Relaxed structures: La2AgCuSb4

One point defect at a time was put into La2AgCuSb4: Cu vacancy; Sb vacancy (site 2 of 3); Ag-on-Sb antisite (site 2 of 3). The perfect cell has 32 atoms. Its lattice was held, and the atoms relaxed.

A neutral Cu vacancy in La2AgCuSb4 (P-4m2), 32-atom cell, relaxed in PBE (VASP):
{"group": "I-4m2", "cell": {"a": 8.822, "c": 21.472}, "sites": [["Ag", "8g", 0.2497, 0.2497, 0.5], ["Cu", "2b", 0, 0, 0.5], ["Cu", "4f", 0, 0.5, 0.0007], ["La", "8i", 0, 0.2488, 0.1258], ["La", "8i", 0, 0.2523, 0.6277], ["Sb", "2c", 0, 0.5, 0.25], ["Sb", "2d", 0, 0.5, 0.75], ["Sb", "4e", 0, 0, 0.2494], ["Sb", "8h", 0.2499, 0.2501, 0.75], ["Sb", "8i", 0, 0.2491, 0.4195], ["Sb", "8i", 0, 0.2528, 0.9208]]}

A neutral Sb vacancy (site 2 of 3) in La2AgCuSb4 (P-4m2), 32-atom cell, relaxed in PBE (VASP):
{"group": "I-4m2", "cell": {"a": 8.822, "c": 21.472}, "sites": [["Ag", "8h", 0.2476, 0.2524, 0.25], ["Cu", "2c", 0, 0.5, 0.25], ["Cu", "2d", 0, 0.5, 0.75], ["Cu", "4e", 0, 0, 0.2492], ["La", "8i", 0, 0.2501, 0.3791], ["La", "8i", 0, 0.2556, 0.8781], ["Sb", "2b", 0, 0, 0.5], ["Sb", "4f", 0, 0.5, 0.0001], ["Sb", "8g", 0.2454, 0.2454, 0], ["Sb", "8i", 0, 0.2479, 0.1684], ["Sb", "8i", 0, 0.2488, 0.6704]]}

A neutral Ag-on-Sb antisite (site 2 of 3) in La2AgCuSb4 (P-4m2), 32-atom cell, relaxed in PBE (VASP):
{"group": "I-4m2", "cell": {"a": 8.822, "c": 21.472}, "sites": [["Ag", "2d", 0, 0.5, 0.75], ["Ag", "8g", 0.2453, 0.2453, 0], ["Cu", "2a", 0, 0, 0], ["Cu", "2b", 0, 0, 0.5], ["Cu", "4f", 0, 0.5, 0.5012], ["La", "8i", 0, 0.2431, 0.6262], ["La", "8i", 0, 0.2497, 0.1293], ["Sb", "2c", 0, 0.5, 0.25], ["Sb", "4e", 0, 0, 0.2506], ["Sb", "8h", 0.2423, 0.2577, 0.75], ["Sb", "8i", 0, 0.2517, 0.9174], ["Sb", "8i", 0, 0.2525, 0.4213]]}
